Relaxed structures: RuMo

Films of RuMo with (11-20) faces were cut to different thicknesses. Each has the bulk's composition, and bare surfaces. Indices refer to the conventional cell of the ordered crystal (R-3m). On the cubic axes of the simpler crystal in which Mo and Ru aren't told apart, (11-20) is of the type {110}. The in-plane lattice was held at the bulk's, and all atoms relaxed.

The (11-20) surface of RuMo (R-3m), 5.5 Å film, relaxed in PBE (VASP):
8
Lattice="4.7668 -0.0016 0 -1.5995 4.5097 0 0 0 17.1414" pbc="T T F"
Ru 2.383 -0.001 6.721
Mo -0.8 2.255 6.702
Mo 0 0 7.834
Ru 1.584 2.254 7.836
Ru 2.383 -0.001 9.305
Mo -0.8 2.255 9.308
Mo 0 0 10.44
Ru 1.584 2.254 10.42

The (11-20) surface of RuMo (R-3m), 6.9 Å film, relaxed in PBE (VASP):
10
Lattice="4.7668 -0.0016 0 -1.5995 4.5097 0 0 0 18.5218" pbc="T T F"
Mo -0.8 2.255 6.635
Ru 2.383 -0.001 6.692
Mo 0 0 7.801
Ru 1.584 2.254 7.87
Ru 2.383 -0.001 9.261
Mo -0.8 2.255 9.261
Mo 0 0 10.721
Ru 1.584 2.254 10.652
Ru 2.383 -0.001 11.829
Mo -0.8 2.255 11.887

The (11-20) surface of RuMo (R-3m), 8.3 Å film, relaxed in PBE (VASP):
12
Lattice="4.7668 -0.0016 0 -1.5995 4.5097 0 0 0 19.9023" pbc="T T F"
Ru 2.383 -0.001 6.701
Mo -0.8 2.255 6.655
Mo 0 0 7.799
Ru 1.584 2.254 7.87
Mo -0.8 2.255 9.223
Ru 2.383 -0.001 9.273
Ru 1.584 2.254 10.629
Mo 0 0 10.68
Ru 2.383 -0.001 12.033
Mo -0.8 2.255 12.104
Mo 0 0 13.247
Ru 1.584 2.254 13.201

The (11-20) surface of RuMo (R-3m), 9.7 Å film, relaxed in PBE (VASP):
14
Lattice="4.7668 -0.0016 0 -1.5995 4.5097 0 0 0 21.2827" pbc="T T F"
Ru 2.383 -0.001 6.689
Mo -0.8 2.255 6.655
Mo 0 0 7.799
Ru 1.584 2.254 7.887
Mo -0.8 2.255 9.217
Ru 2.383 -0.001 9.256
Mo 0 0 10.641
Ru 1.584 2.254 10.641
Ru 2.383 -0.001 12.027
Mo -0.8 2.255 12.066
Ru 1.584 2.254 13.396
Mo 0 0 13.484
Ru 2.383 -0.001 14.594
Mo -0.8 2.255 14.628
